Relaxed structures: V4Fe5Ga

In V4Fe5Ga, every Ga atom was replaced by Al or Ge. Each began in the structure of V4Fe5Ga, and the atoms and the lattice relaxed within its symmetry.

V4Fe5Ga (P4/mmm), spin-polarized, relaxed in WC (GPAW):
{"group": "P4/mmm", "cell": {"a": 2.855, "c": 14.21}, "sites": [["Fe", "1c", 0.5, 0.5, 0], ["Fe", "2h", 0.5, 0.5, 0.2003], ["Fe", "2h", 0.5, 0.5, 0.3946], ["Ga", "1b", 0, 0, 0.5], ["V", "2g", 0, 0, 0.1002], ["V", "2g", 0, 0, 0.3017]]}

V4Fe5Ga (P4/mmm), spin-polarized, relaxed in OFR2 (VASP):
{"group": "P4/mmm", "cell": {"a": 2.845, "c": 14.227}, "sites": [["Fe", "1c", 0.5, 0.5, 0], ["Fe", "2h", 0.5, 0.5, 0.2022], ["Fe", "2h", 0.5, 0.5, 0.3959], ["Ga", "1b", 0, 0, 0.5], ["V", "2g", 0, 0, 0.1006], ["V", "2g", 0, 0, 0.3031]]}

V4Fe5Al (P4/mmm), spin-polarized, relaxed in PBEsol (VASP):
{"group": "P4/mmm", "cell": {"a": 2.828, "c": 14.229}, "sites": [["Al", "1b", 0, 0, 0.5], ["Fe", "1c", 0.5, 0.5, 0], ["Fe", "2h", 0.5, 0.5, 0.201], ["Fe", "2h", 0.5, 0.5, 0.3949], ["V", "2g", 0, 0, 0.1003], ["V", "2g", 0, 0, 0.3018]]}

V4Fe5Al (P4/mmm), spin-polarized, relaxed in r2SCAN (VASP) (doubtful):
{"group": "P4/mmm", "cell": {"a": 2.886, "c": 14.511}, "sites": [["Al", "1b", 0, 0, 0.5], ["Fe", "1c", 0.5, 0.5, 0], ["Fe", "2h", 0.5, 0.5, 0.2037], ["Fe", "2h", 0.5, 0.5, 0.3968], ["V", "2g", 0, 0, 0.1022], ["V", "2g", 0, 0, 0.3065]]}

V4Fe5Ge (P4/mmm), spin-polarized, relaxed in WC (GPAW):
{"group": "P4/mmm", "cell": {"a": 2.872, "c": 14.055}, "sites": [["Fe", "1c", 0.5, 0.5, 0], ["Fe", "2h", 0.5, 0.5, 0.2016], ["Fe", "2h", 0.5, 0.5, 0.4004], ["Ge", "1b", 0, 0, 0.5], ["V", "2g", 0, 0, 0.1007], ["V", "2g", 0, 0, 0.3016]]}

V4Fe5Ge (P4/mmm), spin-polarized, relaxed in OFR2 (VASP):
{"group": "P4/mmm", "cell": {"a": 2.87, "c": 14.044}, "sites": [["Fe", "1c", 0.5, 0.5, 0], ["Fe", "2h", 0.5, 0.5, 0.2026], ["Fe", "2h", 0.5, 0.5, 0.4004], ["Ge", "1b", 0, 0, 0.5], ["V", "2g", 0, 0, 0.1011], ["V", "2g", 0, 0, 0.3035]]}
